Relaxed structures: GaAl6PAs6

One point defect at a time was put into GaAl6PAs6: Al vacancy (site 3 of 6); As-on-Al antisite (site 3 of 6); P-on-Al antisite (site 5 of 6). The perfect cell has 42 atoms. Its lattice was held, and the atoms relaxed.

GaAl6PAs6 (R3m), relaxed in r2SCAN:
{"group": "R3m", "cell": {"a": 3.993, "c": 68.469}, "sites": [["Al", "3a", 0, 0, 0.0008], ["Al", "3a", 0, 0, 0.1421], ["Al", "3a", 0, 0, 0.2861], ["Al", "3a", 0, 0, 0.4275], ["Al", "3a", 0, 0, 0.5714], ["Al", "3a", 0, 0, 0.8568], ["As", "3a", 0, 0, 0.1062], ["As", "3a", 0, 0, 0.2502], ["As", "3a", 0, 0, 0.5355], ["As", "3a", 0, 0, 0.6795], ["As", "3a", 0, 0, 0.8209], ["As", "3a", 0, 0, 0.9649], ["Ga", "3a", 0, 0, 0.7153], ["P", "3a", 0, 0, 0.3928]]}

GaAl6PAs6 (R3m), relaxed in PBEsol:
{"group": "R3m", "cell": {"a": 3.989, "c": 68.419}, "sites": [["Al", "3a", 0, 0, 0.1433], ["Al", "3a", 0, 0, 0.4286], ["Al", "3a", 0, 0, 0.5726], ["Al", "3a", 0, 0, 0.7139], ["Al", "3a", 0, 0, 0.858], ["Al", "3a", 0, 0, 0.9991], ["As", "3a", 0, 0, 0.0351], ["As", "3a", 0, 0, 0.1792], ["As", "3a", 0, 0, 0.3204], ["As", "3a", 0, 0, 0.4645], ["As", "3a", 0, 0, 0.7498], ["As", "3a", 0, 0, 0.8938], ["Ga", "3a", 0, 0, 0.2846], ["P", "3a", 0, 0, 0.6072]]}

A neutral Al vacancy (site 3 of 6) in GaAl6PAs6 (R3m), 42-atom cell, relaxed in r2SCAN:
41
Lattice="0 6.9161 0 5.9896 3.4581 0 -1.9965 -1.1527 -22.823" pbc="T T T"
As 0 2.304 -20.422
As 3.994 2.306 -20.425
As 1.996 5.764 -20.422
Al 0 0 -19.578
Al 1.997 3.458 -19.584
Al 3.993 6.916 -19.584
As -0.001 0 -17.11
As 1.996 3.458 -17.121
As 3.992 6.916 -17.121
Al 2.001 1.155 -16.272
Al 0 4.605 -16.272
Al 3.988 4.613 -16.272
As 2.002 1.156 -13.809
As 0 4.604 -13.809
As 3.987 4.614 -13.809
Al 0 2.285 -12.943
Al 4.01 2.315 -12.945
Al 1.979 5.774 -12.943
As -0.001 2.147 -10.485
As 4.131 2.385 -10.486
As 1.859 5.842 -10.485
Al 1.997 3.458 -9.738
Al 3.993 6.916 -9.738
As 0.001 0 -7.391
As 1.997 3.458 -7.28
As 3.994 6.916 -7.28
Al 1.971 1.138 -6.509
Al 0.001 4.641 -6.509
Al 4.02 4.596 -6.509
P 1.988 1.148 -4.111
P 0 4.62 -4.112
P 4.001 4.606 -4.112
Ga 0 2.305 -3.372
Ga 3.994 2.306 -3.372
Ga 1.996 5.764 -3.372
As 0 2.308 -0.898
As 3.991 2.304 -0.898
As 1.999 5.762 -0.898
Al 0 0 -0.073
Al 1.997 3.457 -0.068
Al 3.993 6.917 -0.068

A neutral Al vacancy (site 3 of 6) in GaAl6PAs6 (R3m), 42-atom cell, relaxed in PBEsol:
41
Lattice="0 6.9098 0 5.984 3.4549 0 -1.9947 -1.1516 -22.8064" pbc="T T T"
As 0 2.301 -20.408
As 3.991 2.304 -20.415
As 1.993 5.759 -20.408
Al -0.001 -0.001 -19.553
Al 1.995 3.454 -19.564
Al 3.989 6.911 -19.564
As -0.002 -0.001 -17.078
As 1.994 3.454 -17.096
As 3.988 6.91 -17.096
Al 2 1.155 -16.236
Al -0.001 4.598 -16.236
Al 3.981 4.61 -16.236
As 2.002 1.156 -13.768
As -0.001 4.595 -13.768
As 3.979 4.612 -13.768
Al -0.001 2.278 -12.891
Al 4.009 2.315 -12.893
Al 1.972 5.77 -12.891
As -0.001 2.066 -10.425
As 4.196 2.423 -10.427
As 1.788 5.876 -10.425
Al 1.995 3.454 -9.742
Al 3.989 6.911 -9.742
As 0.002 0.001 -7.545
As 1.996 3.456 -7.281
As 3.991 6.911 -7.281
Al 1.943 1.122 -6.531
Al 4.045 4.577 -6.531
Al 0.002 4.669 -6.531
P 1.983 1.145 -4.132
P 0.001 4.621 -4.133
P 4.003 4.6 -4.133
Ga 0 2.306 -3.395
Ga 3.989 2.303 -3.396
Ga 1.997 5.757 -3.395
As 0 2.308 -0.918
As 3.986 2.301 -0.919
As 1.999 5.756 -0.918
Al 0.001 0 -0.086
Al 1.995 3.454 -0.076
Al 3.989 6.911 -0.076

A neutral As-on-Al antisite (site 3 of 6) in GaAl6PAs6 (R3m), 42-atom cell, relaxed in r2SCAN:
42
Lattice="0 6.9161 0 5.9896 3.4581 0 -1.9965 -1.1527 -22.823" pbc="T T T"
As -0.001 2.307 -20.422
As 3.991 2.304 -20.414
As 1.997 5.762 -20.422
Al 0 0 -19.608
Al 1.995 3.458 -19.599
Al 3.992 6.914 -19.599
As 0.001 0.001 -17.161
As 1.996 3.458 -17.148
As 3.993 6.916 -17.148
Al 1.993 1.15 -16.336
Al 0 4.616 -16.336
Al 3.997 4.608 -16.336
As 1.99 1.149 -13.884
As 0 4.618 -13.884
As 3.999 4.607 -13.884
Al 0 2.313 -13.07
Al 3.986 2.301 -13.07
Al 2.003 5.759 -13.07
As 3.9 2.252 -10.627
As 0 2.412 -10.627
As 2.088 5.71 -10.627
As 0 0 -9.715
Al 1.996 3.458 -9.713
Al 3.993 6.916 -9.713
As 1.997 3.458 -7.261
As 3.994 6.916 -7.261
As 0.001 0 -7.077
Al 2.016 1.164 -6.396
Al 0 4.589 -6.396
Al 3.975 4.622 -6.396
P 2.008 1.159 -4.037
P 0 4.597 -4.037
P 3.981 4.617 -4.037
Ga 0 2.299 -3.305
Ga 3.998 2.308 -3.305
Ga 1.991 5.766 -3.305
As 0.001 2.301 -0.855
As 3.997 2.308 -0.855
As 1.994 5.767 -0.855
Al 1.997 3.459 -0.051
Al 3.994 6.916 -0.051
Al 0 0 -0.04

A neutral As-on-Al antisite (site 3 of 6) in GaAl6PAs6 (R3m), 42-atom cell, relaxed in PBEsol:
42
Lattice="0 6.9098 0 5.984 3.4549 0 -1.9947 -1.1516 -22.8064" pbc="T T T"
As -0.001 2.304 -20.412
As 3.986 2.301 -20.402
As 1.995 5.757 -20.412
Al 0 0 -19.597
Al 1.992 3.455 -19.586
Al 3.988 6.907 -19.586
As 0.001 0.001 -17.15
As 1.994 3.455 -17.136
As 3.989 6.909 -17.136
Al 1.991 1.149 -16.322
Al 0 4.612 -16.323
Al 3.994 4.604 -16.323
As 1.989 1.148 -13.871
As -0.001 4.612 -13.871
As 3.994 4.603 -13.871
Al -0.001 2.309 -13.055
Al 3.984 2.3 -13.055
Al 1.999 5.755 -13.055
As 3.905 2.255 -10.612
As -0.001 2.399 -10.611
As 2.077 5.71 -10.611
As -0.001 0 -9.701
Al 1.994 3.455 -9.7
Al 3.989 6.91 -9.7
As 1.996 3.455 -7.251
As 3.99 6.91 -7.251
As 0.001 0.001 -7.085
Al 2.015 1.163 -6.388
Al 0.001 4.585 -6.388
Al 3.971 4.618 -6.388
P 2.005 1.158 -4.032
P 0 4.595 -4.032
P 3.979 4.612 -4.032
Ga 0 2.297 -3.31
Ga 3.995 2.306 -3.31
Ga 1.989 5.761 -3.31
As 0.002 2.299 -0.863
As 3.994 2.306 -0.864
As 1.992 5.762 -0.863
Al 1.996 3.457 -0.056
Al 3.991 6.91 -0.056
Al 0 0 -0.043

A neutral P-on-Al antisite (site 5 of 6) in GaAl6PAs6 (R3m), 42-atom cell, relaxed in r2SCAN:
42
Lattice="0 6.9161 0 5.9896 3.4581 0 -1.9965 -1.1527 -22.823" pbc="T T T"
As 0 2.305 -20.44
As 3.991 2.304 -20.44
As 1.996 5.764 -20.44
Al 0 0 -19.62
Al 1.996 3.457 -19.62
Al 3.992 6.916 -19.62
As -0.041 -0.024 -17.17
As 1.996 3.503 -17.168
As 4.032 6.893 -17.168
P 1.996 1.152 -16.305
Al -0.001 4.611 -16.285
Al 3.993 4.61 -16.285
As 0.001 4.612 -13.835
As 3.994 4.611 -13.835
As 1.998 1.154 -13.74
Al -0.008 2.311 -12.99
Al 4.003 2.311 -12.989
Al 1.998 5.753 -12.99
As -0.007 2.309 -10.538
As 4 2.309 -10.537
As 1.996 5.756 -10.538
Al 0.004 0.002 -9.714
Al 1.997 3.453 -9.714
Al 3.989 6.919 -9.714
As 0.003 0.002 -7.262
As 1.997 3.456 -7.262
As 3.992 6.918 -7.262
Al 1.997 1.153 -6.436
Al 0.001 4.611 -6.443
Al 3.994 4.612 -6.443
P 1.995 1.152 -4.072
P 0 4.61 -4.077
P 3.993 4.611 -4.077
Ga -0.001 2.305 -3.339
Ga 3.993 2.305 -3.343
Ga 1.996 5.763 -3.339
As 0 2.305 -0.885
As 3.994 2.306 -0.892
As 1.996 5.763 -0.885
Al -0.002 -0.001 -0.075
Al 1.999 3.457 -0.075
Al 3.993 6.919 -0.075

A neutral P-on-Al antisite (site 5 of 6) in GaAl6PAs6 (R3m), 42-atom cell, relaxed in PBEsol:
42
Lattice="0 6.9098 0 5.984 3.4549 0 -1.9947 -1.1516 -22.8064" pbc="T T T"
As -0.002 2.304 -20.423
As 3.989 2.303 -20.423
As 1.994 5.756 -20.423
Al 0.002 0.001 -19.601
Al 1.994 3.451 -19.6
Al 3.985 6.911 -19.6
As -0.027 -0.016 -17.149
As 1.994 3.485 -17.147
As 4.015 6.894 -17.147
P 1.994 1.151 -16.291
Al -0.001 4.607 -16.272
Al 3.989 4.606 -16.272
As 1.997 1.153 -13.76
As 0.001 4.608 -13.825
As 3.991 4.607 -13.825
Al -0.006 2.309 -12.984
Al 3.999 2.309 -12.983
Al 1.996 5.75 -12.984
As -0.005 2.306 -10.533
As 3.994 2.306 -10.533
As 1.994 5.753 -10.533
Al 0.003 0.002 -9.707
Al 1.995 3.451 -9.707
Al 3.986 6.912 -9.707
As 0.003 0.002 -7.255
As 1.996 3.453 -7.255
As 3.989 6.912 -7.255
Al 1.995 1.152 -6.428
Al 0.001 4.607 -6.434
Al 3.99 4.607 -6.434
P 1.993 1.151 -4.066
P 0 4.606 -4.07
P 3.989 4.607 -4.07
Ga -0.001 2.303 -3.341
Ga 3.989 2.303 -3.345
Ga 1.994 5.757 -3.341
As 0 2.303 -0.89
As 3.99 2.304 -0.896
As 1.995 5.758 -0.89
Al -0.002 -0.001 -0.074
Al 1.997 3.454 -0.074
Al 3.989 6.912 -0.074
